Relaxed structures: In2Ge2O7

In In2Ge2O7, one Ge atom in 8 was replaced by C, Ru or W. All runs used one cell of 44 atoms, in which the atoms and the lattice relaxed.

Ru substituting for Ge in In2Ge2O7 (Fd-3m), 1 in 8, spin-polarized, relaxed in r2SCAN:
{"group": "P2/m", "cell": {"a": 6.912, "b": 6.907, "c": 9.773, "beta": 90.15}, "sites": [["Ge", "1a", 0, 0, 0], ["Ge", "1f", 0, 0.5, 0.5], ["Ge", "1h", 0.5, 0.5, 0.5], ["Ge", "4o", 0.2511, 0.2512, 0.2507], ["In", "1b", 0, 0.5, 0], ["In", "1c", 0, 0, 0.5], ["In", "1e", 0.5, 0.5, 0], ["In", "1g", 0.5, 0, 0.5], ["In", "4o", 0.2466, 0.2517, 0.7477], ["O", "2m", 0.2434, 0, 0.9114], ["O", "2m", 0.2499, 0, 0.6226], ["O", "2m", 0.2545, 0, 0.3261], ["O", "2n", 0.2454, 0.5, 0.8746], ["O", "2n", 0.2455, 0.5, 0.1743], ["O", "2n", 0.2492, 0.5, 0.5786], ["O", "4o", 0.0457, 0.295, 0.3749], ["O", "4o", 0.0549, 0.2029, 0.1223], ["O", "4o", 0.4521, 0.297, 0.3768], ["O", "4o", 0.4603, 0.2153, 0.128], ["Ru", "1d", 0.5, 0, 0]]}

Ru substituting for Ge in In2Ge2O7 (Fd-3m), 1 in 8, spin-polarized, relaxed in PBEsol:
{"group": "P2/m", "cell": {"a": 6.921, "b": 6.924, "c": 9.791, "beta": 90.04}, "sites": [["Ge", "1b", 0, 0.5, 0], ["Ge", "1e", 0.5, 0.5, 0], ["Ge", "1g", 0.5, 0, 0.5], ["Ge", "4o", 0.249, 0.2508, 0.2495], ["In", "1a", 0, 0, 0], ["In", "1d", 0.5, 0, 0], ["In", "1f", 0, 0.5, 0.5], ["In", "1h", 0.5, 0.5, 0.5], ["In", "4o", 0.2537, 0.2517, 0.7522], ["O", "2m", 0.2464, 0, 0.1725], ["O", "2m", 0.2504, 0, 0.8771], ["O", "2m", 0.2549, 0, 0.5871], ["O", "2n", 0.2507, 0.5, 0.9208], ["O", "2n", 0.2533, 0.5, 0.3273], ["O", "2n", 0.2541, 0.5, 0.6255], ["O", "4o", 0.0404, 0.2132, 0.3728], ["O", "4o", 0.0464, 0.2959, 0.1236], ["O", "4o", 0.4477, 0.2038, 0.3771], ["O", "4o", 0.4549, 0.2945, 0.1251], ["Ru", "1c", 0, 0, 0.5]]}

W substituting for Ge in In2Ge2O7 (Fd-3m), 1 in 8, spin-polarized, relaxed in r2SCAN:
{"group": "P2/m", "cell": {"a": 6.951, "b": 6.939, "c": 9.813, "beta": 90.17}, "sites": [["Ge", "1a", 0, 0, 0], ["Ge", "1f", 0, 0.5, 0.5], ["Ge", "1h", 0.5, 0.5, 0.5], ["Ge", "4o", 0.249, 0.2522, 0.2518], ["In", "1b", 0, 0.5, 0], ["In", "1c", 0, 0, 0.5], ["In", "1e", 0.5, 0.5, 0], ["In", "1g", 0.5, 0, 0.5], ["In", "4o", 0.2418, 0.2559, 0.7433], ["O", "2m", 0.2454, 0, 0.9176], ["O", "2m", 0.25, 0, 0.6245], ["O", "2m", 0.2534, 0, 0.3263], ["O", "2n", 0.2402, 0.5, 0.1755], ["O", "2n", 0.246, 0.5, 0.8737], ["O", "2n", 0.2489, 0.5, 0.5776], ["O", "4o", 0.0462, 0.2958, 0.376], ["O", "4o", 0.0507, 0.2016, 0.1241], ["O", "4o", 0.4522, 0.2979, 0.3761], ["O", "4o", 0.4523, 0.2145, 0.1262], ["W", "1d", 0.5, 0, 0]]}

W substituting for Ge in In2Ge2O7 (Fd-3m), 1 in 8, spin-polarized, relaxed in PBEsol (doubtful):
{"group": "P2/m", "cell": {"a": 6.991, "b": 6.949, "c": 9.844, "beta": 90.15}, "sites": [["Ge", "1a", 0, 0, 0], ["Ge", "1f", 0, 0.5, 0.5], ["Ge", "1h", 0.5, 0.5, 0.5], ["Ge", "4o", 0.2478, 0.2518, 0.2525], ["In", "1b", 0, 0.5, 0], ["In", "1c", 0, 0, 0.5], ["In", "1e", 0.5, 0.5, 0], ["In", "1g", 0.5, 0, 0.5], ["In", "4o", 0.2391, 0.257, 0.742], ["O", "2m", 0.2476, 0, 0.9205], ["O", "2m", 0.2497, 0, 0.6246], ["O", "2m", 0.2506, 0, 0.3289], ["O", "2n", 0.2417, 0.5, 0.1751], ["O", "2n", 0.2475, 0.5, 0.8738], ["O", "2n", 0.249, 0.5, 0.5773], ["O", "4o", 0.0454, 0.2957, 0.3764], ["O", "4o", 0.0475, 0.2022, 0.125], ["O", "4o", 0.4464, 0.2074, 0.125], ["O", "4o", 0.4537, 0.2965, 0.3752], ["W", "1d", 0.5, 0, 0]]}
